Relaxed structures: LaAlO3

Biaxial strain was applied to LaAlO3 in the (001) plane. Positive strain is tensile. The atoms and the rest of the lattice relaxed, so that the only stress is the imposed one.

LaAlO3 (Pm-3m), unstable to distortion according to a learned potential, relaxed in PBE+D3(BJ) (GPAW):
{"group": "Pm-3m", "cell": {"a": 3.793}, "sites": [["Al", "1a", 0, 0, 0], ["La", "1b", 0.5, 0.5, 0.5], ["O", "3d", 0, 0, 0.5]]}

LaAlO3 (Pm-3m), unstable to distortion according to a learned potential, relaxed in LAK (VASP):
{"group": "Pm-3m", "cell": {"a": 3.812}, "sites": [["Al", "1a", 0, 0, 0], ["La", "1b", 0.5, 0.5, 0.5], ["O", "3d", 0, 0, 0.5]]}

LaAlO3 (Pm-3m), -0.5% biaxial strain in the (001) plane, relaxed in PBEsol (Quantum ESPRESSO):
{"group": "P4/mmm", "cell": {"a": 3.748, "c": 3.781}, "sites": [["Al", "1a", 0, 0, 0], ["La", "1d", 0.5, 0.5, 0.5], ["O", "1b", 0, 0, 0.5], ["O", "2f", 0, 0.5, 0]]}

LaAlO3 (Pm-3m), -0.5% biaxial strain in the (001) plane, relaxed in PBE+D3(BJ) (GPAW):
{"group": "P4/mmm", "cell": {"a": 3.774, "c": 3.807}, "sites": [["Al", "1a", 0, 0, 0], ["La", "1d", 0.5, 0.5, 0.5], ["O", "1b", 0, 0, 0.5], ["O", "2f", 0, 0.5, 0]]}

LaAlO3 (Pm-3m), -0.5% biaxial strain in the (001) plane, relaxed in LAK (VASP):
{"group": "P4/mmm", "cell": {"a": 3.793, "c": 3.827}, "sites": [["Al", "1a", 0, 0, 0], ["La", "1d", 0.5, 0.5, 0.5], ["O", "1b", 0, 0, 0.5], ["O", "2f", 0, 0.5, 0]]}

LaAlO3 (Pm-3m), +0.5% biaxial strain in the (001) plane, relaxed in PBEsol (Quantum ESPRESSO):
{"group": "P4/mmm", "cell": {"a": 3.786, "c": 3.754}, "sites": [["Al", "1a", 0, 0, 0], ["La", "1d", 0.5, 0.5, 0.5], ["O", "1b", 0, 0, 0.5], ["O", "2f", 0, 0.5, 0]]}

LaAlO3 (Pm-3m), +0.5% biaxial strain in the (001) plane, relaxed in PBE+D3(BJ) (GPAW):
{"group": "P4/mmm", "cell": {"a": 3.812, "c": 3.78}, "sites": [["Al", "1a", 0, 0, 0], ["La", "1d", 0.5, 0.5, 0.5], ["O", "1b", 0, 0, 0.5], ["O", "2f", 0, 0.5, 0]]}

LaAlO3 (Pm-3m), +0.5% biaxial strain in the (001) plane, relaxed in LAK (VASP):
{"group": "P4/mmm", "cell": {"a": 3.831, "c": 3.798}, "sites": [["Al", "1a", 0, 0, 0], ["La", "1d", 0.5, 0.5, 0.5], ["O", "1b", 0, 0, 0.5], ["O", "2f", 0, 0.5, 0]]}

LaAlO3 (Pm-3m), +1% biaxial strain in the (001) plane, relaxed in PBEsol (Quantum ESPRESSO):
{"group": "P4/mmm", "cell": {"a": 3.805, "c": 3.741}, "sites": [["Al", "1a", 0, 0, 0], ["La", "1d", 0.5, 0.5, 0.5], ["O", "1b", 0, 0, 0.5], ["O", "2f", 0, 0.5, 0]]}

LaAlO3 (Pm-3m), +1% biaxial strain in the (001) plane, relaxed in PBE+D3(BJ) (GPAW):
{"group": "P4/mmm", "cell": {"a": 3.831, "c": 3.767}, "sites": [["Al", "1a", 0, 0, 0], ["La", "1d", 0.5, 0.5, 0.5], ["O", "1b", 0, 0, 0.5], ["O", "2f", 0, 0.5, 0]]}

LaAlO3 (Pm-3m), +1% biaxial strain in the (001) plane, relaxed in LAK (VASP):
{"group": "P4/mmm", "cell": {"a": 3.85, "c": 3.783}, "sites": [["Al", "1a", 0, 0, 0], ["La", "1d", 0.5, 0.5, 0.5], ["O", "1b", 0, 0, 0.5], ["O", "2f", 0, 0.5, 0]]}

LaAlO3 (Pm-3m), +1% biaxial strain in the (001) plane, other dimensions held, relaxed in PBEsol (Quantum ESPRESSO):
{"group": "P4/mmm", "cell": {"a": 3.805, "c": 3.767}, "sites": [["Al", "1a", 0, 0, 0], ["La", "1d", 0.5, 0.5, 0.5], ["O", "1b", 0, 0, 0.5], ["O", "2f", 0, 0.5, 0]]}

LaAlO3 (Pm-3m), +1% biaxial strain in the (001) plane, other dimensions held, relaxed in PBE+D3(BJ) (GPAW):
{"group": "P4/mmm", "cell": {"a": 3.831, "c": 3.793}, "sites": [["Al", "1a", 0, 0, 0], ["La", "1d", 0.5, 0.5, 0.5], ["O", "1b", 0, 0, 0.5], ["O", "2f", 0, 0.5, 0]]}

LaAlO3 (Pm-3m), +1% biaxial strain in the (001) plane, other dimensions held, relaxed in LAK (VASP):
{"group": "P4/mmm", "cell": {"a": 3.85, "c": 3.812}, "sites": [["Al", "1a", 0, 0, 0], ["La", "1d", 0.5, 0.5, 0.5], ["O", "1b", 0, 0, 0.5], ["O", "2f", 0, 0.5, 0]]}
